Relaxed structures: AgCd

Films of AgCd with (110) faces were cut to different thicknesses. Each has the bulk's composition, and bare surfaces. The in-plane lattice was held at the bulk's, and all atoms relaxed.

The (110) surface of AgCd (Pm-3m), 7.0 Å film, relaxed in PBEsol (VASP):
6
Lattice="3.3129 0 0 0 4.6852 0 0 0 17.6852" pbc="T T F"
Cd 1.656 0 6.362
Ag 0 2.343 6.522
Ag 0 0 8.843
Cd 1.656 2.343 8.843
Ag 0 2.343 11.163
Cd 1.656 0 11.323

The (110) surface of AgCd (Pm-3m), 9.4 Å film, relaxed in PBEsol (VASP):
8
Lattice="3.3129 0 0 0 4.6852 0 0 0 20.0278" pbc="T T F"
Cd 1.656 0 6.276
Ag 0 2.343 6.629
Ag 0 0 8.661
Cd 1.656 2.343 8.975
Cd 1.656 0 11.052
Ag 0 2.343 11.367
Ag 0 0 13.399
Cd 1.656 2.343 13.752

The (110) surface of AgCd (Pm-3m), 11.7 Å film, relaxed in PBEsol (VASP):
10
Lattice="3.3129 0 0 0 4.6852 0 0 0 22.3704" pbc="T T F"
Cd 1.656 0 6.371
Ag 0 2.343 6.531
Ag 0 0 8.83
Cd 1.656 2.343 8.838
Cd 1.656 0 11.185
Ag 0 2.343 11.185
Ag 0 0 13.54
Cd 1.656 2.343 13.533
Ag 0 2.343 15.84
Cd 1.656 0 16

The (110) surface of AgCd (Pm-3m), 14.1 Å film, relaxed in PBEsol (VASP):
12
Lattice="3.3129 0 0 0 4.6852 0 0 0 24.713" pbc="T T F"
Cd 1.656 0 6.212
Ag 0 2.343 6.605
Ag 0 0 8.592
Cd 1.656 2.343 8.959
Cd 1.656 0 10.983
Ag 0 2.343 11.383
Ag 0 0 13.33
Cd 1.656 2.343 13.73
Cd 1.656 0 15.754
Ag 0 2.343 16.121
Ag 0 0 18.108
Cd 1.656 2.343 18.501
